Relaxed structures: NbRu2Al

One point defect at a time was put into NbRu2Al: Al vacancy; Nb vacancy; Al-on-Ru antisite. The perfect cell has 32 atoms. Its lattice was held, and the atoms relaxed.

A neutral Al vacancy in NbRu2Al (Fm-3m), 32-atom cell, relaxed in r2SCAN (VASP):
{"group": "Fm-3m", "cell": {"a": 12.311}, "sites": [["Al", "4b", 0, 0, 0.5], ["Al", "24d", 0, 0.25, 0.25], ["Nb", "8c", 0.25, 0.25, 0.25], ["Nb", "24e", 0, 0, 0.2469], ["Ru", "32f", 0.1247, 0.1247, 0.3753], ["Ru", "32f", 0.1252, 0.1252, 0.1252]]}

A neutral Al vacancy in NbRu2Al (Fm-3m), 32-atom cell, relaxed in PBE (Quantum ESPRESSO):
{"group": "Fm-3m", "cell": {"a": 12.366}, "sites": [["Al", "4b", 0, 0, 0.5], ["Al", "24d", 0, 0.25, 0.25], ["Nb", "8c", 0.25, 0.25, 0.25], ["Nb", "24e", 0, 0, 0.247], ["Ru", "32f", 0.1247, 0.1247, 0.3753], ["Ru", "32f", 0.1249, 0.1249, 0.1249]]}

A neutral Nb vacancy in NbRu2Al (Fm-3m), 32-atom cell, relaxed in PBE (Quantum ESPRESSO):
{"group": "Fm-3m", "cell": {"a": 12.366}, "sites": [["Al", "8c", 0.25, 0.25, 0.25], ["Al", "24e", 0, 0, 0.2536], ["Nb", "4a", 0, 0, 0], ["Nb", "24d", 0, 0.25, 0.25], ["Ru", "32f", 0.1241, 0.1241, 0.1241], ["Ru", "32f", 0.1248, 0.1248, 0.3752]]}

A neutral Al-on-Ru antisite in NbRu2Al (Fm-3m), 32-atom cell, relaxed in r2SCAN (VASP):
{"group": "F-43m", "cell": {"a": 12.311}, "sites": [["Al", "4a", 0, 0, 0], ["Al", "16e", 0.1244, 0.1244, 0.6244], ["Al", "16e", 0.1269, 0.1269, 0.1269], ["Nb", "16e", 0.1246, 0.1246, 0.3754], ["Nb", "16e", 0.1266, 0.1266, 0.8734], ["Ru", "4b", 0, 0, 0.5], ["Ru", "4c", 0.25, 0.25, 0.25], ["Ru", "4d", 0.25, 0.25, 0.75], ["Ru", "24f", 0, 0, 0.2465], ["Ru", "24g", 0.0003, 0.25, 0.25]]}

A neutral Al-on-Ru antisite in NbRu2Al (Fm-3m), 32-atom cell, relaxed in PBE (Quantum ESPRESSO):
{"group": "F-43m", "cell": {"a": 12.366}, "sites": [["Al", "4a", 0, 0, 0], ["Al", "16e", 0.1243, 0.1243, 0.6243], ["Al", "16e", 0.1269, 0.1269, 0.1269], ["Nb", "16e", 0.1246, 0.1246, 0.3754], ["Nb", "16e", 0.1267, 0.1267, 0.8733], ["Ru", "4b", 0, 0, 0.5], ["Ru", "4c", 0.25, 0.25, 0.25], ["Ru", "4d", 0.25, 0.25, 0.75], ["Ru", "24f", 0, 0, 0.2464], ["Ru", "24g", 0.0003, 0.25, 0.25]]}
